Trigonal GeBiTe2 from first principles

The starting structure is that of BiTe (Fm-3m), with half of the Bi replaced by Ge in one ordered arrangement.

How was it computed?
The geometry is from PBEsol (GPAW, 500 eV cutoff) under symmetry constraints. Values from the machine-learned potential PET-OMAD-S follow a separate relaxation.

Computing times, on virtual CPUs of a shared server
Method | k-points | One run
PBEsol (GPAW) | 10×10×10 | 3.6 min on 2 CPUs
PET-OMAD-S | n/a | under 1 s on 1 CPU
One run is the wall time to compute the 4-atom cell from scratch, at fixed geometry with those k-points, plus any analysis of its bands, orbitals and charges, which differs between methods.

The density of states is a broadened average over interpolated bands, and can be 20% or more from the value at the Fermi level itself. The Fermi velocity is from interpolated bands, which at times puts it 10 to 20% too low.

Where are the atoms?
The crystal is trigonal (R-3m). Its primitive cell in POSCAR format:
GeBiTe2
1.0
-4.1387 0 0
2.0693 -3.5842 0
2.0693 1.1947 7.6774
Ge Te Bi
1 2 1
Direct
0 0 0
0.4826 0.7413 0.2239
0.5174 0.2587 0.7761
0 0.5 0.5

What does the calculation predict?
Property | Method and value
Formation energy (eV/atom) | PBEsol gives −0.061, PET-OMAD-S gives −0.091
Volume per atom (Å³) | PBEsol gives 28.47, PET-OMAD-S gives 28.69
Bulk modulus (GPa) | PET-OMAD-S gives 52
Density of states at E_F (states/eV per atom) | PBEsol gives 0.48
Mean Fermi velocity (10⁵ m/s) | PBEsol gives 9.8

It has no band gap in PBEsol.

What is known of its stability?
At 0 K, PET-OMAD-S finds no imaginary vibration in a supercell of 16 atoms.